Relaxed structures: Ca2AgGa

Films of Ca2AgGa with (010) faces were cut to different thicknesses. Each has the bulk's composition, and bare surfaces. Indices refer to the conventional cell of the ordered crystal (Amm2). The in-plane lattice was held at the bulk's, and all atoms relaxed.

The (010) surface of Ca2AgGa (Amm2), 4.1 Å film, relaxed in PBEsol (VASP):
8
Lattice="4.5401 0 0 0 11.1259 0 0 0 15.0435" pbc="T T F"
Ca 0 3.559 6.299
Ca 2.27 7.555 6.262
Ga 2.27 10.524 7.217
Ag 0 0.613 7.261
Ga 2.27 4.961 7.826
Ag 0 6.176 7.782
Ca 0 9.122 8.745
Ca 2.27 1.992 8.781

The (010) surface of Ca2AgGa (Amm2), 6.1 Å film, relaxed in PBEsol (VASP):
12
Lattice="4.5401 0 0 0 11.1259 0 0 0 17.0869" pbc="T T F"
Ag 0 0.649 6.553
Ca 0 3.877 6.632
Ca 2.27 7.263 6.65
Ga 2.27 10.461 6.625
Ca 2.27 1.67 8.543
Ga 2.27 4.771 8.543
Ag 0 6.302 8.543
Ca 0 9.515 8.543
Ca 2.27 7.263 10.437
Ag 0 0.649 10.534
Ca 0 3.877 10.455
Ga 2.27 10.461 10.462

The (010) surface of Ca2AgGa (Amm2), 8.2 Å film, relaxed in PBEsol (VASP):
16
Lattice="4.5401 0 0 0 11.1259 0 0 0 19.1304" pbc="T T F"
Ag 0 0.624 6.603
Ca 0 3.745 6.575
Ca 2.27 7.344 6.555
Ga 2.27 10.506 6.64
Ag 0 6.3 8.324
Ga 2.27 4.785 8.372
Ca 0 9.579 8.645
Ca 2.27 1.621 8.724
Ca 2.27 7.184 10.406
Ca 0 4.016 10.486
Ag 0 0.737 10.807
Ga 2.27 10.348 10.759
Ga 2.27 4.943 12.491
Ag 0 6.186 12.528
Ca 2.27 1.781 12.575
Ca 0 9.308 12.555
